Computed properties of YScN2 (Pmmn)

The starting structure is that of ScN (Fm-3m), with 1/2 of the Sc replaced by Y in one ordered arrangement.

Structure relaxed by LDA in the program VASP. Also run on that structure: the hybrid B3PW91 (PySCF) and r2SCAN (GPAW). Relaxed separately: the machine-learned potential PET-MAD-S 1.6.

Computing times, on virtual CPUs of a shared server
Method | k-points | One run
LDA (VASP) | 7×5×4 | not given
r2SCAN (GPAW) | 7×5×4 | 18 min on 6 CPUs
B3PW91 (PySCF) | 4×3×2 | not given
PET-MAD-S 1.6 | n/a | under 1 s on 1 CPU
One run is the wall time to compute the 8-atom cell from scratch, at fixed geometry with those k-points, plus any analysis of its bands, orbitals and charges, which differs between methods.

{"space_group": "Pmmn (No. 59, origin choice 1)", "abc_angstrom": [3.266, 4.659, 6.559], "angles": [90, 90, 90], "sites": [["N", "2b", 0.5, 0, 0.1385], ["N", "2b", 0, 0.5, 0.3878], ["Sc", "2a", 0, 0, 0.3801], ["Y", "2a", 0, 0, 0.8685]]}

Y has 6 N at 2.33 to 2.41 Å; Sc has 6 N at 2.23 to 2.33 Å.

Property | Method and value
Band gap (eV) | LDA gives 0.00, B3PW91 gives 1.26, r2SCAN gives 0.39
Formation energy (eV/atom) | LDA gives −2.152, PET-MAD-S 1.6 gives −2.056
Volume per atom (Å³) | LDA gives 12.48, PET-MAD-S 1.6 gives 13.04
Bulk modulus (GPa) | LDA gives 200, PET-MAD-S 1.6 gives 163
Shear modulus (GPa) | LDA gives 146, PET-MAD-S 1.6 gives 134
Debye temperature from elasticity (K) | LDA gives 737, PET-MAD-S 1.6 gives 710

It has no band gap in LDA.

At 0 K, LDA finds no imaginary vibration at the zone centre.